Relaxed structures: PtNi2

One point defect at a time was put into PtNi2: Ni vacancy; Pt-on-Ni antisite; Ni-on-Pt antisite. The perfect cell has 27 atoms. Its lattice was held, and the atoms relaxed.

PtNi2 (P-3m1), spin-polarized, relaxed in PBE (VASP):
{"group": "P-3m1", "cell": {"a": 2.662, "c": 6.265}, "sites": [["Ni", "2d", "1/3", "2/3", 0.3475], ["Pt", "1a", 0, 0, 0]]}

A neutral Ni vacancy in PtNi2 (P-3m1), 27-atom cell, spin-polarized, relaxed in PBE (VASP):
{"group": "R3m", "cell": {"a": 7.986, "c": 18.795}, "sites": [["Ni", "3a", 0, 0, 0.0043], ["Ni", "3a", 0, 0, 0.3385], ["Ni", "9b", 0.2178, 0.1089, 0.7711], ["Ni", "9b", 0.2213, 0.4426, 0.7728], ["Ni", "9b", 0.2221, 0.1111, 0.4404], ["Ni", "18c", 0.0007, 0.3336, 0.0047], ["Pt", "9b", 0.11, 0.555, 0.8894], ["Pt", "9b", 0.1103, 0.2206, 0.5577], ["Pt", "9b", 0.1109, 0.2218, 0.8879]]}

A neutral Pt-on-Ni antisite in PtNi2 (P-3m1), 27-atom cell, spin-polarized, relaxed in PBE (VASP):
{"group": "R3m", "cell": {"a": 7.986, "c": 18.795}, "sites": [["Ni", "3a", 0, 0, 0.0043], ["Ni", "3a", 0, 0, 0.3378], ["Ni", "9b", 0.2166, 0.4331, 0.4417], ["Ni", "9b", 0.2205, 0.1103, 0.1062], ["Ni", "9b", 0.2222, 0.4443, 0.1063], ["Ni", "18c", 0.0002, 0.3368, 0.6711], ["Pt", "3a", 0, 0, 0.6745], ["Pt", "9b", 0.1101, 0.5551, 0.2208], ["Pt", "9b", 0.1108, 0.2217, 0.2219], ["Pt", "9b", 0.111, 0.5555, 0.5553]]}

A neutral Ni-on-Pt antisite in PtNi2 (P-3m1), 27-atom cell, spin-polarized, relaxed in PBE (VASP):
{"group": "R-3m", "cell": {"a": 7.986, "c": 18.795}, "sites": [["Ni", "3a", 0, 0, 0], ["Ni", "18h", 0.1093, 0.2186, 0.8849], ["Ni", "18h", 0.1098, 0.5549, 0.2177], ["Ni", "18h", 0.111, 0.222, 0.218], ["Pt", "6c", 0, 0, 0.3336], ["Pt", "18f", 0, 0.3291, 0]]}
